Relaxed structures: Co2NiAl3

In Co2NiAl3, every Al atom was replaced by Ge or In. Each began in the structure of Co2NiAl3, and the atoms and the lattice relaxed within its symmetry.

Co2NiAl3 (P4/mmm), relaxed in PBEsol (VASP):
{"group": "P4/mmm", "cell": {"a": 2.812, "c": 8.674}, "sites": [["Al", "1d", 0.5, 0.5, 0.5], ["Al", "2h", 0.5, 0.5, 0.17], ["Co", "2g", 0, 0, 0.3342], ["Ni", "1a", 0, 0, 0]]}

Co2NiAl3 (P4/mmm), relaxed in r2SCAN (GPAW):
{"group": "P4/mmm", "cell": {"a": 2.824, "c": 8.637}, "sites": [["Al", "1d", 0.5, 0.5, 0.5], ["Al", "2h", 0.5, 0.5, 0.1691], ["Co", "2g", 0, 0, 0.3338], ["Ni", "1a", 0, 0, 0]]}

Co2NiGe3 (P4/mmm), spin-polarized, unstable to distortion according to a learned potential, relaxed in r2SCAN (GPAW):
{"group": "P4/mmm", "cell": {"a": 2.896, "c": 8.803}, "sites": [["Co", "2g", 0, 0, 0.336], ["Ge", "1d", 0.5, 0.5, 0.5], ["Ge", "2h", 0.5, 0.5, 0.1687], ["Ni", "1a", 0, 0, 0]]}
